Relaxed structures: Zr2NiAl8

One point defect at a time was put into Zr2NiAl8: Zr-on-Al antisite (site 2 of 3); Al vacancy (site 3 of 3); Zr interstitial. The perfect cell has 44 atoms. Its lattice was held, and the atoms relaxed.

Zr2NiAl8 (P4/mmm), relaxed in PBEsol:
{"group": "P4/mmm", "cell": {"a": 4.084, "c": 10.742}, "sites": [["Al", "2e", 0, 0.5, 0.5], ["Al", "2h", 0.5, 0.5, 0.3069], ["Al", "4i", 0, 0.5, 0.1225], ["Ni", "1a", 0, 0, 0], ["Zr", "2g", 0, 0, 0.3138]]}

Zr2NiAl8 (P4/mmm), relaxed in r2SCAN+rVV10:
{"group": "P4/mmm", "cell": {"a": 4.089, "c": 10.759}, "sites": [["Al", "2e", 0, 0.5, 0.5], ["Al", "2h", 0.5, 0.5, 0.3061], ["Al", "4i", 0, 0.5, 0.122], ["Ni", "1a", 0, 0, 0], ["Zr", "2g", 0, 0, 0.3139]]}

A neutral Zr-on-Al antisite (site 2 of 3) in Zr2NiAl8 (P4/mmm), 44-atom cell, relaxed in r2SCAN:
{"group": "I4mm", "cell": {"a": 8.192, "c": 21.55}, "sites": [["Al", "2a", 0, 0, 0.0987], ["Al", "2a", 0, 0, 0.5936], ["Al", "2a", 0, 0, 0.903], ["Al", "4b", 0, 0.5, 0.0963], ["Al", "4b", 0, 0.5, 0.4028], ["Al", "8d", 0, 0.2396, 0.3112], ["Al", "8d", 0, 0.2473, 0.6881], ["Al", "8d", 0, 0.2497, 0.5002], ["Al", "8d", 0, 0.2501, 0.1898], ["Al", "8d", 0, 0.2527, 0.0014], ["Al", "8d", 0, 0.2554, 0.8095], ["Ni", "8c", 0.2484, 0.2484, 0.7488], ["Zr", "2a", 0, 0, 0.4068], ["Zr", "8c", 0.2414, 0.2414, 0.9064], ["Zr", "8c", 0.2481, 0.2481, 0.0946]]}

A neutral Zr-on-Al antisite (site 2 of 3) in Zr2NiAl8 (P4/mmm), 44-atom cell, relaxed in PBEsol:
{"group": "I4mm", "cell": {"a": 8.168, "c": 21.484}, "sites": [["Al", "2a", 0, 0, 0.0982], ["Al", "2a", 0, 0, 0.5937], ["Al", "2a", 0, 0, 0.9033], ["Al", "4b", 0, 0.5, 0.0959], ["Al", "4b", 0, 0.5, 0.4031], ["Al", "8d", 0, 0.24, 0.3116], ["Al", "8d", 0, 0.2477, 0.6879], ["Al", "8d", 0, 0.2497, 0.5], ["Al", "8d", 0, 0.2504, 0.1896], ["Al", "8d", 0, 0.2523, 0.0013], ["Al", "8d", 0, 0.2554, 0.8098], ["Ni", "8c", 0.2485, 0.2485, 0.7489], ["Zr", "2a", 0, 0, 0.4069], ["Zr", "8c", 0.242, 0.242, 0.9065], ["Zr", "8c", 0.2482, 0.2482, 0.0943]]}

A neutral Zr-on-Al antisite (site 2 of 3) in Zr2NiAl8 (P4/mmm), 44-atom cell, relaxed in r2SCAN+rVV10:
{"group": "I4mm", "cell": {"a": 8.179, "c": 21.517}, "sites": [["Al", "2a", 0, 0, 0.0987], ["Al", "2a", 0, 0, 0.5935], ["Al", "2a", 0, 0, 0.903], ["Al", "4b", 0, 0.5, 0.0962], ["Al", "4b", 0, 0.5, 0.4029], ["Al", "8d", 0, 0.2398, 0.3112], ["Al", "8d", 0, 0.2472, 0.6881], ["Al", "8d", 0, 0.2499, 0.5002], ["Al", "8d", 0, 0.2501, 0.1898], ["Al", "8d", 0, 0.2526, 0.0014], ["Al", "8d", 0, 0.2554, 0.8095], ["Ni", "8c", 0.2484, 0.2484, 0.7488], ["Zr", "2a", 0, 0, 0.4068], ["Zr", "8c", 0.2415, 0.2415, 0.9064], ["Zr", "8c", 0.2482, 0.2482, 0.0945]]}

A neutral Al vacancy (site 3 of 3) in Zr2NiAl8 (P4/mmm), 44-atom cell, relaxed in r2SCAN:
43
Lattice="0 8.1923 0 -8.1923 0 0 4.0962 4.0962 10.7752" pbc="T T T"
Ni -4.096 4.095 0.012
Ni -4.096 8.194 0.012
Al -4.096 2.048 1.317
Al -6.195 4.028 1.302
Al -1.998 4.028 1.302
Al -4.096 6.144 1.309
Al 0 6.144 1.312
Al -6.195 8.261 1.302
Al -1.998 8.261 1.302
Al -6.18 2.048 3.296
Al -2.013 2.048 3.296
Zr -4.096 4.095 3.348
Al -6.142 6.144 3.292
Al -2.05 6.144 3.292
Zr -4.096 8.193 3.348
Zr 0 4.114 3.366
Zr 0 8.175 3.366
Al -4.096 2.048 5.369
Al 0 2.048 5.353
Al -6.141 4.094 5.379
Al -2.051 4.094 5.379
Al -4.096 6.144 5.378
Al 0 6.144 5.391
Al -6.141 8.194 5.379
Al -2.051 8.194 5.379
Zr -4.096 4.106 7.412
Zr 0 4.094 7.406
Zr -4.096 8.182 7.412
Zr 0 8.194 7.406
Al -2.06 6.144 7.492
Al 2.06 6.144 7.492
Al -2.051 10.24 7.453
Al 2.051 10.24 7.453
Al -4.096 10.24 9.429
Al -2.054 4.108 9.471
Al 2.054 4.108 9.471
Al 0 6.144 9.468
Al -2.054 8.181 9.471
Al 2.054 8.181 9.471
Al 0 10.24 9.465
Al -4.096 6.144 9.719
Ni -4.096 8.278 10.734
Ni -4.096 12.203 10.734

A neutral Al vacancy (site 3 of 3) in Zr2NiAl8 (P4/mmm), 44-atom cell, relaxed in PBEsol:
43
Lattice="0 8.1678 0 -8.1678 0 0 4.0839 4.0839 10.7418" pbc="T T T"
Ni -4.084 4.083 0.013
Ni -4.084 8.169 0.013
Al -4.084 2.042 1.32
Al -6.18 4.002 1.303
Al -1.988 4.002 1.303
Al -4.084 6.126 1.31
Al 0 6.126 1.316
Al -6.18 8.25 1.303
Al -1.988 8.25 1.303
Al -6.167 2.042 3.288
Al -2.001 2.042 3.288
Zr -4.084 4.083 3.339
Al -6.123 6.126 3.285
Al -2.045 6.126 3.285
Zr -4.084 8.169 3.339
Zr 0 4.104 3.36
Zr 0 8.148 3.36
Al 0 2.042 5.338
Al -4.084 2.042 5.352
Al -6.122 4.084 5.362
Al -2.045 4.084 5.362
Al -4.084 6.126 5.363
Al 0 6.126 5.374
Al -6.122 8.168 5.362
Al -2.045 8.168 5.362
Zr -4.084 4.096 7.388
Zr 0 4.083 7.38
Zr -4.084 8.155 7.388
Zr 0 8.169 7.38
Al -2.045 10.21 7.422
Al 2.045 10.21 7.422
Al -2.056 6.126 7.464
Al 2.056 6.126 7.464
Al -2.046 4.088 9.433
Al 2.046 4.088 9.433
Al 0 6.126 9.434
Al -2.046 8.164 9.433
Al 2.046 8.164 9.433
Al -4.084 10.21 9.392
Al 0 10.21 9.43
Al -4.084 6.126 9.702
Ni -4.084 8.253 10.703
Ni -4.084 12.166 10.703

A neutral Al vacancy (site 3 of 3) in Zr2NiAl8 (P4/mmm), 44-atom cell, relaxed in r2SCAN+rVV10:
43
Lattice="0 8.1785 0 -8.1785 0 0 4.0893 4.0893 10.7587" pbc="T T T"
Ni -4.089 4.088 0.012
Ni -4.089 8.18 0.012
Al -4.089 2.045 1.315
Al -6.185 4.018 1.3
Al -1.994 4.018 1.3
Al -4.089 6.134 1.307
Al 0 6.134 1.311
Al -6.185 8.25 1.3
Al -1.994 8.25 1.3
Al -6.169 2.045 3.292
Al -2.009 2.045 3.292
Zr -4.089 4.088 3.342
Al -6.132 6.134 3.287
Al -2.046 6.134 3.287
Zr -4.089 8.179 3.342
Zr 0 4.106 3.359
Zr 0 8.162 3.359
Al 0 2.045 5.346
Al -4.089 2.045 5.361
Al -6.131 4.088 5.371
Al -2.048 4.088 5.371
Al -4.089 6.134 5.37
Al 0 6.134 5.382
Al -6.131 8.18 5.371
Al -2.048 8.18 5.371
Zr -4.089 4.1 7.401
Zr 0 4.088 7.395
Zr -4.089 8.168 7.401
Zr 0 8.18 7.395
Al -2.048 10.223 7.441
Al 2.048 10.223 7.441
Al -2.057 6.134 7.48
Al 2.057 6.134 7.48
Al -4.089 10.223 9.415
Al -2.05 4.099 9.456
Al 2.05 4.099 9.456
Al 0 6.134 9.453
Al -2.05 8.168 9.456
Al 2.05 8.168 9.456
Al 0 10.223 9.45
Al -4.089 6.134 9.708
Ni -4.089 8.264 10.719
Ni -4.089 12.183 10.719

A neutral Zr interstitial in Zr2NiAl8 (P4/mmm), 44-atom cell, relaxed in r2SCAN:
{"group": "I4mm", "cell": {"a": 8.192, "c": 21.55}, "sites": [["Al", "2a", 0, 0, 0.0931], ["Al", "2a", 0, 0, 0.402], ["Al", "2a", 0, 0, 0.5824], ["Al", "2a", 0, 0, 0.9071], ["Al", "4b", 0, 0.5, 0.0889], ["Al", "4b", 0, 0.5, 0.4036], ["Al", "8d", 0, 0.2303, 0.1882], ["Al", "8d", 0, 0.2358, 0.8112], ["Al", "8d", 0, 0.2497, 0.0006], ["Al", "8d", 0, 0.251, 0.4984], ["Al", "8d", 0, 0.2559, 0.3098], ["Al", "8d", 0, 0.3299, 0.6934], ["Ni", "8c", 0.2497, 0.2497, 0.749], ["Zr", "2a", 0, 0, 0.709], ["Zr", "8c", 0.2423, 0.2423, 0.596], ["Zr", "8c", 0.2498, 0.2498, 0.4059]]}

A neutral Zr interstitial in Zr2NiAl8 (P4/mmm), 44-atom cell, relaxed in PBEsol:
{"group": "I4mm", "cell": {"a": 8.168, "c": 21.484}, "sites": [["Al", "2a", 0, 0, 0.0927], ["Al", "2a", 0, 0, 0.4017], ["Al", "2a", 0, 0, 0.5841], ["Al", "2a", 0, 0, 0.907], ["Al", "4b", 0, 0.5, 0.0888], ["Al", "4b", 0, 0.5, 0.4036], ["Al", "8d", 0, 0.2301, 0.1879], ["Al", "8d", 0, 0.2376, 0.8115], ["Al", "8d", 0, 0.25, 0.0005], ["Al", "8d", 0, 0.2503, 0.4986], ["Al", "8d", 0, 0.2562, 0.3099], ["Al", "8d", 0, 0.328, 0.6928], ["Ni", "8c", 0.2493, 0.2493, 0.7488], ["Zr", "2a", 0, 0, 0.7102], ["Zr", "8c", 0.2427, 0.2427, 0.5957], ["Zr", "8c", 0.2498, 0.2498, 0.4063]]}

A neutral Zr interstitial in Zr2NiAl8 (P4/mmm), 44-atom cell, relaxed in r2SCAN+rVV10:
{"group": "I4mm", "cell": {"a": 8.179, "c": 21.517}, "sites": [["Al", "2a", 0, 0, 0.093], ["Al", "2a", 0, 0, 0.4019], ["Al", "2a", 0, 0, 0.5825], ["Al", "2a", 0, 0, 0.9071], ["Al", "4b", 0, 0.5, 0.0889], ["Al", "4b", 0, 0.5, 0.4036], ["Al", "8d", 0, 0.2301, 0.1882], ["Al", "8d", 0, 0.236, 0.8113], ["Al", "8d", 0, 0.2497, 0.0006], ["Al", "8d", 0, 0.251, 0.4984], ["Al", "8d", 0, 0.256, 0.3098], ["Al", "8d", 0, 0.3299, 0.6934], ["Ni", "8c", 0.2496, 0.2496, 0.749], ["Zr", "2a", 0, 0, 0.709], ["Zr", "8c", 0.2422, 0.2422, 0.596], ["Zr", "8c", 0.2498, 0.2498, 0.4059]]}
